Relaxed structures: In2PAs

In In2PAs, every P atom was replaced by N or Sb. Each began in the structure of In2PAs, and the atoms and the lattice relaxed within its symmetry.

In2NAs (P-4m2), relaxed in PBEsol (VASP):
{"group": "P-4m2", "cell": {"a": 3.965, "c": 10.681}, "sites": [["As", "2g", 0, 0.5, 0.6534], ["In", "1b", 0.5, 0.5, 0], ["In", "1c", 0.5, 0.5, 0.5], ["In", "2e", 0, 0, 0.1918], ["N", "2g", 0, 0.5, 0.0917]]}

In2NAs (P-4m2), relaxed in LDA (ABINIT):
{"group": "P-4m2", "cell": {"a": 3.92, "c": 10.584}, "sites": [["As", "2g", 0, 0.5, 0.6533], ["In", "1b", 0.5, 0.5, 0], ["In", "1c", 0.5, 0.5, 0.5], ["In", "2e", 0, 0, 0.1921], ["N", "2g", 0, 0.5, 0.0921]]}

In2SbAs (P-4m2), relaxed in PBEsol (VASP):
{"group": "P-4m2", "cell": {"a": 4.468, "c": 12.567}, "sites": [["As", "2g", 0, 0.5, 0.6161], ["In", "1b", 0.5, 0.5, 0], ["In", "1c", 0.5, 0.5, 0.5], ["In", "2e", 0, 0, 0.2675], ["Sb", "2g", 0, 0.5, 0.1336]]}
